HgZn4S2Se3 (R3m)

The starting structure is that of ZnSe (F-43m), with 1/5 of the Zn replaced by Hg and 2/5 of the Se replaced by S in one ordered arrangement.

How was it computed?
HSE06: hybrid DFT (our DFT code), gave the structure
r2SCAN: meta-GGA DFT (our DFT code), relaxed for itself
MACE-MPA-0: machine-learned potential, relaxed for itself

Computing times, on virtual CPUs of a shared AMD EPYC server
Method | k-points | One run
HSE06 (our DFT code) | 4×4×4 | 96 s on 2 CPUs
r2SCAN (our DFT code) | 8×8×8 | 3.4 min on 1 CPU
r2SCAN+rVV10 (our DFT code) | 8×8×8 | 2 min on 1 CPU
HISS (our DFT code) | 4×4×4 | 2.3 min on 2 CPUs
MACE-MPA-0 | n/a | under 1 s on 1 CPU
One run is the wall time to compute the 10-atom cell from scratch, at fixed geometry with those k-points, plus any analysis of its bands, orbitals and charges, which differs between methods. Semilocal runs correct the energies, forces and stresses of HSE06 (our DFT code) and HISS (our DFT code) for a coarse k-mesh, and a single run's time leaves them out.

Spin-orbit coupling is left out of the properties listed below, though the crystal holds Hg. The formation energy's elemental references include the S8 molecule. The HSE06 k-mesh is coarse, which can put its gap about 0.05 eV off.

Where are the atoms?
The crystal is trigonal (R3m). Its primitive cell in POSCAR format:
HgZn4S2Se3
1.0
-4.0204 0 0
2.0102 -3.4818 0
2.0102 1.1606 16.4478
S Zn Se Hg
2 4 3 1
Direct
0.4889 0.2445 0.7334
0.6994 0.8497 0.5491
0.0034 0.0017 0.0051
0.394 0.197 0.5911
0.6043 0.8022 0.4065
0.8038 0.4019 0.2058
0.3031 0.6516 0.9547
0.9036 0.4518 0.3553
0.1033 0.0516 0.1549
0.1961 0.5981 0.7942

What does the calculation predict?
Property | HSE06 | r2SCAN | MACE-MPA-0
Band gap (eV) | 1.80 | 1.24 | n/a
Formation energy (eV/atom) | −0.764 | −0.746 | −0.620
Volume per atom (Å³) | 23.02 | 22.68 | 23.63
Bulk modulus (GPa) | n/a | n/a | 57

In HSE06 the gap is direct. LDA in the program VASP disagrees on the band gap, giving 0.56 eV. Local-orbital LDA in the program CP2K disagrees on the band gap, giving 0.71 eV.

What is known of its stability?
At 0 K, HSE06 finds no imaginary vibration at the zone centre.